Computed properties of PtPd4CoSiGe2 (Pm)

PtPd4CoSiGe2 was derived from PtPd4NiSi3 (Pm; itself made from Pd2Si by substitution) by replacing Ni by Co, then replacing 66.7% of the Si by Ge in an ordered pattern.

PBEsol: plane-wave DFT (VASP), gave the structure
PET-OMat-S: machine-learned potential, relaxed for itself

Computing times, on virtual CPUs of a shared server
Method | k-points | One run
PBEsol (VASP) | 5×9×5 | 3.8 min on 8 CPUs
PET-OMat-S | n/a | under 1 s on 1 CPU
One run is the wall time to compute the 9-atom cell from scratch, at fixed geometry with those k-points, plus any analysis of its bands, orbitals and charges, which differs between methods.

A machine-learned potential finds that this structure, once disturbed, distorts and gains at least 105 meV per atom. The density of states is a broadened average over interpolated bands, and can be 20% or more from the value at the Fermi level itself. The spins were started parallel, and another order may lie lower.

Method | Formation energy (eV/atom) | Spin moment per atom (μB) | Volume per atom (Å³) | Density of states within 0.4 eV of E_F (states/eV per atom)
PBEsol | −0.458 | 0.09 | 14.21 | 0.48
PET-OMat-S | −0.420 | n/a | 14.80 | n/a

It has no band gap in PBEsol.

At 0 K, PET-OMat-S finds it unstable, with imaginary vibration at the zone centre (down to 55i cm⁻¹).

The crystal is monoclinic (Pm). Its primitive cell in POSCAR format:
PtPd4CoSiGe2
1.0
6.579 0 -0.0149
0 3.4083 0
-3.4378 0 5.7106
Si Ge Co Pd Pt
1 2 1 4 1
Direct
0.6752 0 0.3321
0.325 0 0.6593
0.9993 0.5 0.0035
0.9641 0.5 0.3723
0.2661 0 0.2747
0.0051 0 0.7264
0.7288 0 0.9953
0.6176 0.5 0.5954
0.419 0.5 0.0411